Relaxed structures: TiTaAlC

One point defect at a time was put into TiTaAlC: C vacancy (next to 6 Ta); Ta vacancy. The perfect cell has 32 atoms. Its lattice was held, and the atoms relaxed.

TiTaAlC (P-3m1), relaxed in PBEsol (VASP):
{"group": "P-3m1", "cell": {"a": 3.054, "c": 13.763}, "sites": [["Al", "2d", "1/3", "2/3", 0.7544], ["C", "1a", 0, 0, 0], ["C", "1b", 0, 0, 0.5], ["Ta", "2d", "1/3", "2/3", 0.4089], ["Ti", "2d", "1/3", "2/3", 0.0825]]}

A neutral C vacancy (next to 6 Ta) in TiTaAlC (P-3m1), 32-atom cell, relaxed in PBEsol (VASP):
{"group": "P-3m1", "cell": {"a": 6.108, "c": 13.763}, "sites": [["Al", "2d", "1/3", "2/3", 0.2469], ["Al", "6i", 0.167, 0.3339, 0.7549], ["C", "1a", 0, 0, 0], ["C", "3e", 0, 0.5, 0], ["C", "3f", 0, 0.5, 0.5], ["Ta", "2d", "1/3", "2/3", 0.5889], ["Ta", "6i", 0.1661, 0.3322, 0.4087], ["Ti", "2d", "1/3", "2/3", 0.918], ["Ti", "6i", 0.1667, 0.3335, 0.0829]]}

A neutral Ta vacancy in TiTaAlC (P-3m1), 32-atom cell, relaxed in PBEsol (VASP):
{"group": "P3m1", "cell": {"a": 6.108, "c": 13.763}, "sites": [["Al", "1a", 0, 0, 0.7535], ["Al", "1c", "2/3", "1/3", 0.2481], ["Al", "3d", 0.0024, 0.5012, 0.7537], ["Al", "3d", 0.165, 0.3301, 0.2483], ["C", "1b", "1/3", "2/3", 0.499], ["C", "1b", "1/3", "2/3", 0.9998], ["C", "3d", 0.3341, 0.1671, 0.9999], ["C", "3d", 0.3355, 0.1678, 0.498], ["Ta", "1c", "2/3", "1/3", 0.595], ["Ta", "3d", 0.1645, 0.3291, 0.5869], ["Ta", "3d", 0.5024, 0.0049, 0.4126], ["Ti", "1a", 0, 0, 0.0818], ["Ti", "1c", "2/3", "1/3", 0.9161], ["Ti", "3d", 0.1671, 0.3341, 0.9173], ["Ti", "3d", 0.5, 0, 0.0824]]}
